Relaxed structures: Cs2Se

In Cs2Se, every Cs atom was replaced by Li, Na, K or Rb. Each began in the structure of Cs2Se, and the atoms and the lattice relaxed within its symmetry.

Cs2Se (Fdd2), relaxed in PBEsol+D3 (GPAW):
{"group": "Fdd2", "cell": {"a": 10.567, "b": 18.948, "c": 5.395}, "sites": [["Cs", "16b", 0.0695, 0.315, 0.5008], ["Se", "8a", 0, 0, 0.7653]]}

Cs2Se (Fdd2), relaxed in HSE06 (our DFT code):
{"group": "Fdd2", "cell": {"a": 10.555, "b": 20.286, "c": 5.531}, "sites": [["Cs", "16b", 0.0731, 0.3142, 0.4997], ["Se", "8a", 0, 0, 0.7676]]}

Li2Se (Fdd2), unstable to distortion according to a learned potential, relaxed in r2SCAN (our DFT code):
{"group": "Fdd2", "cell": {"a": 7.52, "b": 13.818, "c": 4.049}, "sites": [["Li", "16b", 0.0721, 0.3128, 0.4978], ["Se", "8a", 0, 0, 0.7714]]}

Li2Se (Fdd2), unstable to distortion according to a learned potential, relaxed in PBEsol (our DFT code):
{"group": "Fdd2", "cell": {"a": 7.502, "b": 13.586, "c": 4.016}, "sites": [["Li", "16b", 0.0722, 0.3135, 0.4989], ["Se", "8a", 0, 0, 0.7691]]}

Li2Se (Fdd2), unstable to distortion according to a learned potential, relaxed in PBEsol+D3 (GPAW):
{"group": "Fdd2", "cell": {"a": 7.454, "b": 13.35, "c": 3.966}, "sites": [["Li", "16b", 0.0719, 0.3146, 0.5009], ["Se", "8a", 0, 0, 0.7652]]}

Li2Se (Fdd2), unstable to distortion according to a learned potential, relaxed in HSE06 (our DFT code):
{"group": "Fdd2", "cell": {"a": 7.504, "b": 13.74, "c": 4.035}, "sites": [["Li", "16b", 0.072, 0.187, 0.002], ["Se", "8a", 0, 0, 0.229]]}

Na2Se (Fdd2), unstable to distortion according to a learned potential, relaxed in r2SCAN (our DFT code):
{"group": "Fdd2", "cell": {"a": 8.585, "b": 15.542, "c": 4.512}, "sites": [["Na", "16b", 0.0722, 0.1853, 0.9999], ["Se", "8a", 0, 0, 0.2332]]}

Na2Se (Fdd2), unstable to distortion according to a learned potential, relaxed in PBEsol (our DFT code):
{"group": "Fdd2", "cell": {"a": 8.597, "b": 15.452, "c": 4.499}, "sites": [["Na", "16b", 0.0724, 0.1853, 0.9995], ["Se", "8a", 0, 0, 0.2341]]}

Na2Se (Fdd2), unstable to distortion according to a learned potential, relaxed in PBEsol+D3 (GPAW):
{"group": "Fdd2", "cell": {"a": 8.547, "b": 15.171, "c": 4.372}, "sites": [["Na", "16b", 0.0702, 0.183, 0.997], ["Se", "8a", 0, 0, 0.239]]}

Na2Se (Fdd2), unstable to distortion according to a learned potential, relaxed in HSE06 (our DFT code):
{"group": "Fdd2", "cell": {"a": 8.598, "b": 15.607, "c": 4.525}, "sites": [["Na", "16b", 0.0723, 0.3143, 0.4998], ["Se", "8a", 0, 0, 0.7674]]}

K2Se (Fdd2), unstable to distortion according to a learned potential, relaxed in r2SCAN (our DFT code):
{"group": "Fdd2", "cell": {"a": 9.691, "b": 17.692, "c": 5.012}, "sites": [["K", "16b", 0.0712, 0.1828, 0.999], ["Se", "8a", 0, 0, 0.235]]}

K2Se (Fdd2), unstable to distortion according to a learned potential, relaxed in PBEsol (our DFT code):
{"group": "Fdd2", "cell": {"a": 9.61, "b": 17.559, "c": 4.975}, "sites": [["K", "16b", 0.0715, 0.1836, 0.9993], ["Se", "8a", 0, 0, 0.2344]]}

K2Se (Fdd2), unstable to distortion according to a learned potential, relaxed in PBEsol+D3 (GPAW):
{"group": "Fdd2", "cell": {"a": 9.573, "b": 17.305, "c": 4.851}, "sites": [["K", "16b", 0.0693, 0.1817, 0.9973], ["Se", "8a", 0, 0, 0.2385]]}

K2Se (Fdd2), unstable to distortion according to a learned potential, relaxed in HSE06 (our DFT code):
{"group": "Fdd2", "cell": {"a": 9.684, "b": 17.898, "c": 5.051}, "sites": [["K", "16b", 0.0722, 0.3159, 0.5002], ["Se", "8a", 0, 0, 0.7665]]}

Rb2Se (Fdd2), unstable to distortion according to a learned potential, relaxed in r2SCAN (our DFT code):
{"group": "Fdd2", "cell": {"a": 10.172, "b": 18.585, "c": 5.239}, "sites": [["Rb", "16b", 0.0707, 0.1831, 0.9991], ["Se", "8a", 0, 0, 0.2348]]}

Rb2Se (Fdd2), unstable to distortion according to a learned potential, relaxed in PBEsol (our DFT code):
{"group": "Fdd2", "cell": {"a": 10.035, "b": 18.418, "c": 5.189}, "sites": [["Rb", "16b", 0.0713, 0.3163, 0.5004], ["Se", "8a", 0, 0, 0.7662]]}

Rb2Se (Fdd2), unstable to distortion according to a learned potential, relaxed in PBEsol+D3 (GPAW):
{"group": "Fdd2", "cell": {"a": 10.0, "b": 18.301, "c": 5.119}, "sites": [["Rb", "16b", 0.0698, 0.1827, 0.9981], ["Se", "8a", 0, 0, 0.2368]]}

Rb2Se (Fdd2), unstable to distortion according to a learned potential, relaxed in HSE06 (our DFT code):
{"group": "Fdd2", "cell": {"a": 10.11, "b": 18.919, "c": 5.278}, "sites": [["Rb", "16b", 0.0724, 0.1844, 0.9999], ["Se", "8a", 0, 0, 0.2332]]}

Rb2Se (Fdd2), held on the lattice of Cs2Se, relaxed in r2SCAN (our DFT code):
{"group": "Fdd2", "cell": {"a": 10.766, "b": 19.528, "c": 5.506}, "sites": [["Rb", "16b", 0.0746, 0.3134, 0.4965], ["Se", "8a", 0, 0, 0.774]]}

Rb2Se (Fdd2), held on the lattice of Cs2Se, relaxed in PBEsol (our DFT code):
{"group": "Fdd2", "cell": {"a": 10.543, "b": 19.208, "c": 5.421}, "sites": [["Rb", "16b", 0.0746, 0.3132, 0.4967], ["Se", "8a", 0, 0, 0.7737]]}

Rb2Se (Fdd2), held on the lattice of Cs2Se, relaxed in PBEsol+D3 (GPAW):
{"group": "Fdd2", "cell": {"a": 10.568, "b": 18.948, "c": 5.393}, "sites": [["Rb", "16b", 0.0735, 0.1852, 0.0028], ["Se", "8a", 0, 0, 0.2273]]}

Rb2Se (Fdd2), held on the lattice of Cs2Se, relaxed in HSE06 (our DFT code):
{"group": "Fdd2", "cell": {"a": 10.551, "b": 20.301, "c": 5.531}, "sites": [["Rb", "16b", 0.0766, 0.1894, 0.0028], ["Se", "8a", 0, 0, 0.2275]]}
